Relaxed structures: Pd2In3

In Pd2In3, one In atom in 18 (6-fold site) was replaced by V or As. All runs used one cell of 30 atoms, in which the atoms and the lattice relaxed.

V substituting for In (6-fold site) in Pd2In3 (P-3m1), 1 in 18, spin-polarized, relaxed in r2SCAN:
{"group": "P-31m", "cell": {"a": 7.898, "c": 11.034}, "sites": [["In", "1b", 0, 0, 0.5], ["In", "2c", "1/3", "2/3", 0], ["In", "2d", "1/3", "2/3", 0.5], ["In", "6k", 0, 0.3178, 0.8247], ["In", "6k", 0, 0.3392, 0.3222], ["Pd", "6k", 0, 0.3327, 0.5758], ["Pd", "6k", 0, 0.3355, 0.0744], ["V", "1a", 0, 0, 0]]}

V substituting for In (6-fold site) in Pd2In3 (P-3m1), 1 in 18, spin-polarized, relaxed in PBEsol:
{"group": "P-31m", "cell": {"a": 7.834, "c": 10.983}, "sites": [["In", "1b", 0, 0, 0.5], ["In", "2c", "1/3", "2/3", 0], ["In", "2d", "1/3", "2/3", 0.5], ["In", "6k", 0, 0.3202, 0.824], ["In", "6k", 0, 0.3399, 0.3215], ["Pd", "6k", 0, 0.3305, 0.0733], ["Pd", "6k", 0, 0.3319, 0.5751], ["V", "1a", 0, 0, 0]]}

As substituting for In (6-fold site) in Pd2In3 (P-3m1), 1 in 18, relaxed in r2SCAN:
{"group": "P-31m", "cell": {"a": 7.863, "c": 11.129}, "sites": [["As", "1a", 0, 0, 0], ["In", "1b", 0, 0, 0.5], ["In", "2c", "1/3", "2/3", 0], ["In", "2d", "1/3", "2/3", 0.5], ["In", "6k", 0, 0.3305, 0.3231], ["In", "6k", 0, 0.3358, 0.8221], ["Pd", "6k", 0, 0.3258, 0.0754], ["Pd", "6k", 0, 0.3346, 0.5752]]}

As substituting for In (6-fold site) in Pd2In3 (P-3m1), 1 in 18, relaxed in PBEsol:
{"group": "P-31m", "cell": {"a": 7.818, "c": 11.06}, "sites": [["As", "1a", 0, 0, 0], ["In", "1b", 0, 0, 0.5], ["In", "2c", "1/3", "2/3", 0], ["In", "2d", "1/3", "2/3", 0.5], ["In", "6k", 0, 0.331, 0.3225], ["In", "6k", 0, 0.335, 0.822], ["Pd", "6k", 0, 0.3258, 0.0743], ["Pd", "6k", 0, 0.3343, 0.5747]]}
